Relaxed structures: BaMoO4

The amount of Sr in BaMoO4 was varied, by putting it in place of one Ba atom in cells of 48 and 24 atoms. In each cell the atoms and the lattice relaxed.

Sr substituting for Ba in BaMoO4 (I41/a), 12.5% Sr, relaxed in HSE06 (our DFT code):
{"group": "I-4", "cell": {"a": 7.918, "c": 25.426}, "sites": [["Ba", "2a", 0, 0, 0], ["Ba", "2c", 0, 0.5, 0.25], ["Ba", "2d", 0, 0.5, 0.75], ["Ba", "8g", 0.2481, 0.2495, 0.376], ["Mo", "4e", 0, 0, 0.2497], ["Mo", "4f", 0, 0.5, 0.0008], ["Mo", "8g", 0.2466, 0.248, 0.6225], ["O", "8g", 0.051, 0.6766, 0.0396], ["O", "8g", 0.0521, 0.6795, 0.5368], ["O", "8g", 0.0584, 0.1748, 0.7888], ["O", "8g", 0.0584, 0.1754, 0.288], ["O", "8g", 0.0731, 0.8026, 0.9147], ["O", "8g", 0.0739, 0.3042, 0.6622], ["O", "8g", 0.0741, 0.8134, 0.4167], ["O", "8g", 0.0787, 0.3114, 0.1608], ["Sr", "2b", 0, 0, 0.5]]}

Sr substituting for Ba in BaMoO4 (I41/a), 12.5% Sr, relaxed in PBEsol (VASP):
{"group": "I-4", "cell": {"a": 7.855, "c": 25.035}, "sites": [["Ba", "2a", 0, 0, 0], ["Ba", "2c", 0, 0.5, 0.25], ["Ba", "2d", 0, 0.5, 0.75], ["Ba", "8g", 0.2482, 0.2493, 0.376], ["Mo", "4e", 0, 0, 0.2498], ["Mo", "4f", 0, 0.5, 0.0006], ["Mo", "8g", 0.2468, 0.2478, 0.6224], ["O", "8g", 0.0471, 0.6805, 0.0406], ["O", "8g", 0.0486, 0.6841, 0.5379], ["O", "8g", 0.0556, 0.1789, 0.7898], ["O", "8g", 0.0557, 0.1797, 0.2891], ["O", "8g", 0.0689, 0.799, 0.9158], ["O", "8g", 0.0695, 0.8106, 0.4176], ["O", "8g", 0.0706, 0.3012, 0.6635], ["O", "8g", 0.0741, 0.3082, 0.1618], ["Sr", "2b", 0, 0, 0.5]]}

Sr substituting for Ba in BaMoO4 (I41/a), 12.5% Sr, relaxed in r2SCAN (our DFT code):
{"group": "I-4", "cell": {"a": 7.91, "c": 25.308}, "sites": [["Ba", "2a", 0, 0, 0], ["Ba", "2c", 0, 0.5, 0.25], ["Ba", "2d", 0, 0.5, 0.75], ["Ba", "8g", 0.2481, 0.2494, 0.3761], ["Mo", "4e", 0, 0, 0.2497], ["Mo", "4f", 0, 0.5, 0.0008], ["Mo", "8g", 0.2465, 0.2477, 0.6223], ["O", "8g", 0.0483, 0.6784, 0.0402], ["O", "8g", 0.0499, 0.682, 0.5372], ["O", "8g", 0.0572, 0.1766, 0.7894], ["O", "8g", 0.0573, 0.1773, 0.2885], ["O", "8g", 0.0712, 0.8003, 0.9154], ["O", "8g", 0.0719, 0.8124, 0.4174], ["O", "8g", 0.0726, 0.3024, 0.6629], ["O", "8g", 0.0768, 0.3103, 0.1612], ["Sr", "2b", 0, 0, 0.5]]}

Sr substituting for Ba in BaMoO4 (I41/a), 12.5% Sr, relaxed in LDA (SIESTA):
{"group": "I-4", "cell": {"a": 7.763, "c": 24.772}, "sites": [["Ba", "2a", 0, 0, 0], ["Ba", "2c", 0, 0.5, 0.25], ["Ba", "2d", 0, 0.5, 0.75], ["Ba", "8g", 0.2481, 0.2486, 0.3761], ["Mo", "4e", 0, 0, 0.2498], ["Mo", "4f", 0, 0.5, 0.0007], ["Mo", "8g", 0.2469, 0.2474, 0.622], ["O", "8g", 0.0434, 0.6828, 0.0415], ["O", "8g", 0.0459, 0.6875, 0.5382], ["O", "8g", 0.0553, 0.181, 0.7905], ["O", "8g", 0.0555, 0.182, 0.2896], ["O", "8g", 0.0661, 0.7964, 0.9167], ["O", "8g", 0.0665, 0.8104, 0.4185], ["O", "8g", 0.0694, 0.2995, 0.6641], ["O", "8g", 0.0716, 0.3079, 0.1619], ["Sr", "2b", 0, 0, 0.5]]}

Sr substituting for Ba in BaMoO4 (I41/a), 25% Sr, relaxed in HSE06 (our DFT code):
24
Lattice="2.7869 2.7875 -6.3096 -2.7869 -2.7875 -6.3096 -5.578 5.5792 0" pbc="T T T"
O -4.071 4.887 -10.473
O -1.49 0.716 -10.391
Ba -5.577 2.791 -9.458
Mo -2.788 0.001 -9.438
O -2.084 -1.272 -8.454
O -3.492 1.274 -8.454
O -2.087 4.274 -8.538
O -3.493 6.883 -8.538
O -0.644 1.325 -7.334
O -4.916 4.296 -7.255
Ba -2.8 -2.772 -6.309
Mo -0.02 0.033 -6.311
Ba -2.776 2.774 -6.309
Mo 0.018 5.544 -6.311
O -1.335 -0.597 -5.321
O -4.241 0.599 -5.321
O -1.273 4.868 -5.328
O -4.307 6.288 -5.328
O -4.296 3.482 -4.164
O -1.299 2.074 -4.081
Sr -2.788 0.001 -3.162
Mo -5.577 2.791 -3.181
O -2.145 1.465 -1.025
O -3.451 4.073 -0.946

Sr substituting for Ba in BaMoO4 (I41/a), 25% Sr, relaxed in PBEsol (VASP):
24
Lattice="2.7657 2.766 -6.2131 -2.7657 -2.766 -6.2131 -5.5356 5.5364 0" pbc="T T T"
O -1.472 0.752 -10.259
O -4.043 4.809 -10.338
Mo -2.767 0.001 -9.298
Ba -5.535 2.769 -9.312
O -2.031 4.232 -8.382
O -3.507 6.838 -8.382
O -2.027 -1.263 -8.299
O -3.506 1.266 -8.299
O -0.674 1.323 -7.249
O -4.833 4.259 -7.171
Mo -0.022 0.031 -6.214
Ba -2.751 2.754 -6.213
Ba 2.749 2.78 -6.213
Mo 0.02 5.504 -6.214
O -1.337 -0.635 -5.219
O -4.197 0.637 -5.219
O -1.262 4.792 -5.214
O -4.276 6.278 -5.214
O -4.26 3.495 -4.125
O -1.296 2.016 -4.046
Sr -2.767 0.001 -3.114
Mo -5.535 2.769 -3.129
O -2.094 1.445 -1.036
O -3.47 4.045 -0.957

Sr substituting for Ba in BaMoO4 (I41/a), 25% Sr, relaxed in r2SCAN (our DFT code):
24
Lattice="2.7836 2.7843 -6.2767 -2.7836 -2.7843 -6.2767 -5.5723 5.5737 0" pbc="T T T"
O -4.065 4.859 -10.435
O -1.486 0.74 -10.348
Mo -2.785 0.001 -9.389
Ba -5.571 2.788 -9.407
O -2.062 4.265 -8.484
O -3.513 6.879 -8.484
O -2.058 -1.267 -8.393
O -3.512 1.269 -8.393
O -0.658 1.328 -7.315
O -4.888 4.293 -7.23
Mo -0.023 0.033 -6.278
Ba -2.769 2.772 -6.276
Ba 2.767 2.799 -6.276
Mo 0.021 5.538 -6.278
O -1.343 -0.614 -5.282
O -4.227 0.617 -5.282
O -1.266 4.842 -5.28
O -4.309 6.303 -5.28
O -4.293 3.501 -4.158
O -1.3 2.047 -4.071
Mo -5.571 2.788 -3.165
Sr -2.785 0.001 -3.147
O -2.128 1.459 -1.038
O -3.47 4.068 -0.953

Sr substituting for Ba in BaMoO4 (I41/a), 25% Sr, relaxed in LDA (SIESTA):
24
Lattice="2.7335 2.7337 -6.139 -2.7335 -2.7337 -6.139 -5.4722 5.4725 0" pbc="T T T"
O -3.995 4.727 -10.238
O -1.449 0.773 -10.144
Mo -2.735 0.001 -9.184
Ba -5.471 2.738 -9.198
O -1.981 4.175 -8.276
O -3.494 6.767 -8.276
O -1.974 -1.243 -8.175
O -3.496 1.246 -8.175
O -0.677 1.316 -7.185
O -4.748 4.207 -7.098
Mo -0.026 0.029 -6.141
Ba -2.709 2.724 -6.139
Ba 2.706 2.746 -6.139
Mo 0.023 5.441 -6.141
O -1.34 -0.645 -5.147
O -4.13 0.648 -5.147
O -1.239 4.713 -5.124
O -4.236 6.229 -5.124
O -4.213 3.482 -4.099
O -1.287 1.963 -4.005
Sr -2.735 0.001 -3.08
Mo -5.471 2.738 -3.095
O -2.059 1.42 -1.046
O -3.461 4.002 -0.959
